Relaxed structures: ScTi3N4

In ScTi3N4, every Ti atom was replaced by V, Zr or Hf. Each began in the structure of ScTi3N4, and the atoms and the lattice relaxed within its symmetry.

ScTi3N4 (Cmmm), relaxed in rVV10 (Quantum ESPRESSO):
{"group": "Cmmm", "cell": {"a": 6.133, "b": 8.66, "c": 3.06}, "sites": [["N", "4h", 0.2418, 0.5, 0.5], ["N", "4i", 0, 0.2539, 0], ["Sc", "2a", 0, 0, 0], ["Ti", "2b", 0, 0.5, 0], ["Ti", "4f", 0.25, 0.25, 0.5]]}

ScTi3N4 (Cmmm), relaxed in r2SCAN (our DFT code):
{"group": "Cmmm", "cell": {"a": 6.076, "b": 8.579, "c": 3.031}, "sites": [["N", "4h", 0.2414, 0.5, 0.5], ["N", "4i", 0, 0.2541, 0], ["Sc", "2a", 0, 0, 0], ["Ti", "2b", 0, 0.5, 0], ["Ti", "4f", 0.25, 0.25, 0.5]]}

ScTi3N4 (Cmmm), relaxed in OFR2 (VASP):
{"group": "Cmmm", "cell": {"a": 6.062, "b": 8.561, "c": 3.025}, "sites": [["N", "4h", 0.2413, 0.5, 0.5], ["N", "4i", 0, 0.2542, 0], ["Sc", "2a", 0, 0, 0], ["Ti", "2b", 0, 0.5, 0], ["Ti", "4f", 0.25, 0.25, 0.5]]}

ScTi3N4 (Cmmm), relaxed in HSE06 (our DFT code):
{"group": "Cmmm", "cell": {"a": 6.05, "b": 8.528, "c": 3.014}, "sites": [["N", "4h", 0.241, 0.5, 0.5], ["N", "4i", 0, 0.2541, 0], ["Sc", "2a", 0, 0, 0], ["Ti", "2b", 0, 0.5, 0], ["Ti", "4f", 0.25, 0.25, 0.5]]}

ScTi3N4 (Cmmm), relaxed in LDA (CP2K):
{"group": "Cmmm", "cell": {"a": 5.986, "b": 8.452, "c": 2.987}, "sites": [["N", "4h", 0.2412, 0.5, 0.5], ["N", "4i", 0, 0.2542, 0], ["Sc", "2a", 0, 0, 0], ["Ti", "2b", 0, 0.5, 0], ["Ti", "4f", 0.25, 0.25, 0.5]]}

ScV3N4 (Cmmm), unstable to distortion according to a learned potential, relaxed in r2SCAN (our DFT code):
{"group": "Cmmm", "cell": {"a": 5.93, "b": 8.369, "c": 2.957}, "sites": [["N", "4h", 0.238, 0.5, 0.5], ["N", "4i", 0, 0.2564, 0], ["Sc", "2a", 0, 0, 0], ["V", "2b", 0, 0.5, 0], ["V", "4f", 0.25, 0.25, 0.5]]}

ScV3N4 (Cmmm), unstable to distortion according to a learned potential, relaxed in HSE06 (our DFT code):
{"group": "Cmmm", "cell": {"a": 5.887, "b": 8.327, "c": 2.931}, "sites": [["N", "4h", 0.2372, 0.5, 0.5], ["N", "4i", 0, 0.2569, 0], ["Sc", "2a", 0, 0, 0], ["V", "2b", 0, 0.5, 0], ["V", "4f", 0.25, 0.25, 0.5]]}

ScZr3N4 (Cmmm), relaxed in rVV10 (Quantum ESPRESSO):
{"group": "Cmmm", "cell": {"a": 6.514, "b": 9.192, "c": 3.253}, "sites": [["N", "4h", 0.2476, 0, 0.5], ["N", "4i", 0, 0.2481, 0], ["Sc", "2a", 0, 0, 0], ["Zr", "2b", 0, 0.5, 0], ["Zr", "4f", 0.25, 0.25, 0.5]]}

ScZr3N4 (Cmmm), relaxed in r2SCAN (our DFT code):
{"group": "Cmmm", "cell": {"a": 6.46, "b": 9.116, "c": 3.227}, "sites": [["N", "4h", 0.2479, 0, 0.5], ["N", "4i", 0, 0.2484, 0], ["Sc", "2a", 0, 0, 0], ["Zr", "2b", 0, 0.5, 0], ["Zr", "4f", 0.25, 0.25, 0.5]]}

ScZr3N4 (Cmmm), relaxed in OFR2 (VASP):
{"group": "Cmmm", "cell": {"a": 6.438, "b": 9.086, "c": 3.216}, "sites": [["N", "4h", 0.2477, 0, 0.5], ["N", "4i", 0, 0.2482, 0], ["Sc", "2a", 0, 0, 0], ["Zr", "2b", 0, 0.5, 0], ["Zr", "4f", 0.25, 0.25, 0.5]]}

ScZr3N4 (Cmmm), relaxed in HSE06 (our DFT code):
{"group": "Cmmm", "cell": {"a": 6.434, "b": 9.08, "c": 3.207}, "sites": [["N", "4h", 0.2478, 0, 0.5], ["N", "4i", 0, 0.2479, 0], ["Sc", "2a", 0, 0, 0], ["Zr", "2b", 0, 0.5, 0], ["Zr", "4f", 0.25, 0.25, 0.5]]}

ScZr3N4 (Cmmm), relaxed in LDA (CP2K):
{"group": "Cmmm", "cell": {"a": 6.366, "b": 8.989, "c": 3.181}, "sites": [["N", "4h", 0.2479, 0, 0.5], ["N", "4i", 0, 0.2484, 0], ["Sc", "2a", 0, 0, 0], ["Zr", "2b", 0, 0.5, 0], ["Zr", "4f", 0.25, 0.25, 0.5]]}

ScHf3N4 (Cmmm), relaxed in PBEsol (our DFT code):
{"group": "Cmmm", "cell": {"a": 6.355, "b": 8.969, "c": 3.175}, "sites": [["Hf", "2b", 0, 0.5, 0], ["Hf", "4f", 0.25, 0.25, 0.5], ["N", "4h", 0.2489, 0.5, 0.5], ["N", "4i", 0, 0.25, 0], ["Sc", "2a", 0, 0, 0]]}

ScHf3N4 (Cmmm), relaxed in r2SCAN (our DFT code):
{"group": "Cmmm", "cell": {"a": 6.392, "b": 9.019, "c": 3.194}, "sites": [["Hf", "2b", 0, 0.5, 0], ["Hf", "4f", 0.25, 0.25, 0.5], ["N", "4h", 0.2483, 0.5, 0.5], ["N", "4i", 0, 0.2503, 0], ["Sc", "2a", 0, 0, 0]]}

ScHf3N4 (Cmmm), relaxed in HSE06 (our DFT code):
{"group": "Cmmm", "cell": {"a": 6.386, "b": 9.014, "c": 3.186}, "sites": [["Hf", "2b", 0, 0.5, 0], ["Hf", "4f", 0.25, 0.25, 0.5], ["N", "4h", 0.2493, 0.5, 0.5], ["N", "4i", 0, 0.2495, 0], ["Sc", "2a", 0, 0, 0]]}

ScHf3N4 (Cmmm), held on the lattice of ScTi3N4, relaxed in PBEsol (our DFT code):
{"group": "Cmmm", "cell": {"a": 6.034, "b": 8.52, "c": 3.01}, "sites": [["Hf", "2b", 0, 0.5, 0], ["Hf", "4f", 0.25, 0.25, 0.5], ["N", "4h", 0.2473, 0, 0.5], ["N", "4i", 0, 0.2483, 0], ["Sc", "2a", 0, 0, 0]]}

ScHf3N4 (Cmmm), held on the lattice of ScTi3N4, relaxed in r2SCAN (our DFT code):
{"group": "Cmmm", "cell": {"a": 6.076, "b": 8.58, "c": 3.031}, "sites": [["Hf", "2b", 0, 0.5, 0], ["Hf", "4f", 0.25, 0.25, 0.5], ["N", "4h", 0.2479, 0, 0.5], ["N", "4i", 0, 0.2486, 0], ["Sc", "2a", 0, 0, 0]]}

ScHf3N4 (Cmmm), held on the lattice of ScTi3N4, relaxed in HSE06 (our DFT code):
{"group": "Cmmm", "cell": {"a": 6.049, "b": 8.529, "c": 3.014}, "sites": [["Hf", "2b", 0, 0.5, 0], ["Hf", "4f", 0.25, 0.25, 0.5], ["N", "4h", 0.2469, 0, 0.5], ["N", "4i", 0, 0.2478, 0], ["Sc", "2a", 0, 0, 0]]}
